Relaxed structures: MgTi2Rh3

One point defect at a time was put into MgTi2Rh3: Mg vacancy; Ti-on-Rh antisite (next to 4 Mg, 6 Rh and 4 Ti); B interstitial. The perfect cell has 24 atoms. Its lattice was held, and the atoms relaxed.

A neutral Mg vacancy in MgTi2Rh3 (P4/mmm), 24-atom cell, relaxed in r2SCAN:
{"group": "I4/mmm", "cell": {"a": 6.219, "c": 18.398}, "sites": [["Mg", "2b", 0, 0, 0.5], ["Mg", "4c", 0, 0.5, 0], ["Rh", "8f", 0.25, 0.25, 0.25], ["Rh", "16m", 0.2499, 0.2499, 0.4098], ["Ti", "4e", 0, 0, 0.1605], ["Ti", "4e", 0, 0, 0.3362], ["Ti", "8g", 0, 0.5, 0.1641]]}

A neutral Mg vacancy in MgTi2Rh3 (P4/mmm), 24-atom cell, relaxed in PBEsol:
{"group": "I4/mmm", "cell": {"a": 6.179, "c": 18.327}, "sites": [["Mg", "2b", 0, 0, 0.5], ["Mg", "4c", 0, 0.5, 0], ["Rh", "8f", 0.25, 0.25, 0.25], ["Rh", "16m", 0.2493, 0.2493, 0.0902], ["Ti", "4e", 0, 0, 0.1614], ["Ti", "4e", 0, 0, 0.3362], ["Ti", "8g", 0, 0.5, 0.1644]]}

A neutral Mg vacancy in MgTi2Rh3 (P4/mmm), 24-atom cell, relaxed in r2SCAN+SOC:
{"group": "I4/mmm", "cell": {"a": 6.221, "c": 18.394}, "sites": [["Mg", "2b", 0, 0, 0.5], ["Mg", "4c", 0, 0.5, 0], ["Rh", "8f", 0.25, 0.25, 0.25], ["Rh", "16m", 0.2499, 0.2499, 0.4097], ["Ti", "4e", 0, 0, 0.1605], ["Ti", "4e", 0, 0, 0.3362], ["Ti", "8g", 0, 0.5, 0.1641]]}

A neutral Ti-on-Rh antisite (next to 4 Mg, 6 Rh and 4 Ti) in MgTi2Rh3 (P4/mmm), 24-atom cell, relaxed in r2SCAN:
{"group": "I4mm", "cell": {"a": 6.219, "c": 18.398}, "sites": [["Mg", "8c", 0.2422, 0.2422, 0.7488], ["Rh", "2a", 0, 0, 0.0016], ["Rh", "2a", 0, 0, 0.162], ["Rh", "2a", 0, 0, 0.5006], ["Rh", "2a", 0, 0, 0.6583], ["Rh", "2a", 0, 0, 0.8421], ["Rh", "4b", 0, 0.5, 0.0011], ["Rh", "4b", 0, 0.5, 0.1595], ["Rh", "4b", 0, 0.5, 0.3401], ["Ti", "2a", 0, 0, 0.3365], ["Ti", "8c", 0.2484, 0.2484, 0.0848], ["Ti", "8c", 0.2492, 0.2492, 0.4158]]}

A neutral Ti-on-Rh antisite (next to 4 Mg, 6 Rh and 4 Ti) in MgTi2Rh3 (P4/mmm), 24-atom cell, relaxed in PBEsol:
{"group": "I4mm", "cell": {"a": 6.179, "c": 18.327}, "sites": [["Mg", "8c", 0.2436, 0.2436, 0.7489], ["Rh", "2a", 0, 0, 0.0009], ["Rh", "2a", 0, 0, 0.1611], ["Rh", "2a", 0, 0, 0.5013], ["Rh", "2a", 0, 0, 0.6587], ["Rh", "2a", 0, 0, 0.8419], ["Rh", "4b", 0, 0.5, 0.001], ["Rh", "4b", 0, 0.5, 0.1593], ["Rh", "4b", 0, 0.5, 0.34], ["Ti", "2a", 0, 0, 0.3385], ["Ti", "8c", 0.2486, 0.2486, 0.0844], ["Ti", "8c", 0.2489, 0.2489, 0.416]]}

A neutral Ti-on-Rh antisite (next to 4 Mg, 6 Rh and 4 Ti) in MgTi2Rh3 (P4/mmm), 24-atom cell, relaxed in r2SCAN+SOC:
{"group": "I4mm", "cell": {"a": 6.221, "c": 18.394}, "sites": [["Mg", "8c", 0.2422, 0.2422, 0.7488], ["Rh", "2a", 0, 0, 0.0017], ["Rh", "2a", 0, 0, 0.162], ["Rh", "2a", 0, 0, 0.5007], ["Rh", "2a", 0, 0, 0.6583], ["Rh", "2a", 0, 0, 0.8422], ["Rh", "4b", 0, 0.5, 0.001], ["Rh", "4b", 0, 0.5, 0.1595], ["Rh", "4b", 0, 0.5, 0.3401], ["Ti", "2a", 0, 0, 0.3366], ["Ti", "8c", 0.2484, 0.2484, 0.0848], ["Ti", "8c", 0.2492, 0.2492, 0.4157]]}

A neutral B interstitial in MgTi2Rh3 (P4/mmm), 24-atom cell, relaxed in r2SCAN:
{"group": "I4mm", "cell": {"a": 6.219, "c": 18.398}, "sites": [["B", "2a", 0, 0, 0.585], ["Mg", "8c", 0.2431, 0.2431, 0.2539], ["Rh", "2a", 0, 0, 0.0045], ["Rh", "2a", 0, 0, 0.1642], ["Rh", "2a", 0, 0, 0.3343], ["Rh", "2a", 0, 0, 0.4804], ["Rh", "2a", 0, 0, 0.691], ["Rh", "2a", 0, 0, 0.8433], ["Rh", "4b", 0, 0.5, 0.0017], ["Rh", "4b", 0, 0.5, 0.1652], ["Rh", "4b", 0, 0.5, 0.3418], ["Ti", "8c", 0.2464, 0.2464, 0.5892], ["Ti", "8c", 0.2479, 0.2479, 0.9168]]}

A neutral B interstitial in MgTi2Rh3 (P4/mmm), 24-atom cell, relaxed in PBEsol:
{"group": "I4mm", "cell": {"a": 6.179, "c": 18.327}, "sites": [["B", "2a", 0, 0, 0.5852], ["Mg", "8c", 0.2428, 0.2428, 0.2539], ["Rh", "2a", 0, 0, 0.0045], ["Rh", "2a", 0, 0, 0.1636], ["Rh", "2a", 0, 0, 0.3351], ["Rh", "2a", 0, 0, 0.4807], ["Rh", "2a", 0, 0, 0.6907], ["Rh", "2a", 0, 0, 0.8432], ["Rh", "4b", 0, 0.5, 0.0016], ["Rh", "4b", 0, 0.5, 0.1652], ["Rh", "4b", 0, 0.5, 0.3421], ["Ti", "8c", 0.2468, 0.2468, 0.5887], ["Ti", "8c", 0.2476, 0.2476, 0.9171]]}

A neutral B interstitial in MgTi2Rh3 (P4/mmm), 24-atom cell, relaxed in r2SCAN+SOC:
{"group": "I4mm", "cell": {"a": 6.221, "c": 18.394}, "sites": [["B", "2a", 0, 0, 0.585], ["Mg", "8c", 0.243, 0.243, 0.2539], ["Rh", "2a", 0, 0, 0.0045], ["Rh", "2a", 0, 0, 0.1642], ["Rh", "2a", 0, 0, 0.3343], ["Rh", "2a", 0, 0, 0.4803], ["Rh", "2a", 0, 0, 0.6911], ["Rh", "2a", 0, 0, 0.8433], ["Rh", "4b", 0, 0.5, 0.0016], ["Rh", "4b", 0, 0.5, 0.1652], ["Rh", "4b", 0, 0.5, 0.3418], ["Ti", "8c", 0.2462, 0.2462, 0.5892], ["Ti", "8c", 0.248, 0.248, 0.9168]]}
